Relaxed structures: Hf3Nb2Al3

The amount of Sc in Hf3Nb2Al3 was varied, by putting it in place of one Nb atom in cells of 32 and 16 atoms. In each cell the atoms and the lattice relaxed.

Hf3Nb2Al3 (P63/mcm), relaxed in rev-vdW-DF2 (CP2K):
{"group": "P6_3/mcm", "cell": {"a": 8.065, "c": 5.361}, "sites": [["Al", "6g", 0, 0.401, 0.25], ["Hf", "6g", 0, 0.2411, 0.75], ["Nb", "4d", "1/3", "2/3", 0]]}

Sc substituting for Nb in Hf3Nb2Al3 (P63/mcm), 12.5% Sc, relaxed in PBEsol (Quantum ESPRESSO):
{"group": "P312", "cell": {"a": 8.016, "c": 10.694}, "sites": [["Al", "6l", 0.4019, 0.0004, 0.6241], ["Al", "6l", 0.4033, 0.0025, 0.1291], ["Hf", "6l", 0.239, 0.0013, 0.874], ["Hf", "6l", 0.2401, 0.0004, 0.3757], ["Nb", "1d", "1/3", "2/3", 0.5], ["Nb", "1e", "2/3", "1/3", 0], ["Nb", "1f", "2/3", "1/3", 0.5], ["Nb", "2h", "1/3", "2/3", 0.2556], ["Nb", "2i", "2/3", "1/3", 0.2529], ["Sc", "1c", "1/3", "2/3", 0]]}

Sc substituting for Nb in Hf3Nb2Al3 (P63/mcm), 12.5% Sc, relaxed in rev-vdW-DF2 (CP2K):
{"group": "P312", "cell": {"a": 8.062, "c": 10.821}, "sites": [["Al", "6l", 0.4007, 0.0004, 0.6241], ["Al", "6l", 0.4019, 0.0019, 0.1288], ["Hf", "6l", 0.2394, 0.0014, 0.8738], ["Hf", "6l", 0.2406, 0.0004, 0.3757], ["Nb", "1d", "1/3", "2/3", 0.5], ["Nb", "1e", "2/3", "1/3", 0], ["Nb", "1f", "2/3", "1/3", 0.5], ["Nb", "2h", "1/3", "2/3", 0.2555], ["Nb", "2i", "2/3", "1/3", 0.2525], ["Sc", "1c", "1/3", "2/3", 0]]}

Sc substituting for Nb in Hf3Nb2Al3 (P63/mcm), 25% Sc, relaxed in PBEsol (Quantum ESPRESSO):
{"group": "P312", "cell": {"a": 8.03, "c": 5.363}, "sites": [["Al", "6l", 0.336, 0.0693, 0.7437], ["Hf", "6l", 0.0946, 0.4297, 0.2501], ["Nb", "1b", 0, 0, 0.5], ["Nb", "1e", "2/3", "1/3", 0], ["Nb", "1f", "2/3", "1/3", 0.5], ["Sc", "1a", 0, 0, 0]]}

Sc substituting for Nb in Hf3Nb2Al3 (P63/mcm), 25% Sc, relaxed in rev-vdW-DF2 (CP2K):
{"group": "P312", "cell": {"a": 8.078, "c": 5.424}, "sites": [["Al", "6l", 0.3355, 0.0678, 0.7443], ["Hf", "6l", 0.0942, 0.4293, 0.2503], ["Nb", "1b", 0, 0, 0.5], ["Nb", "1e", "2/3", "1/3", 0], ["Nb", "1f", "2/3", "1/3", 0.5], ["Sc", "1a", 0, 0, 0]]}
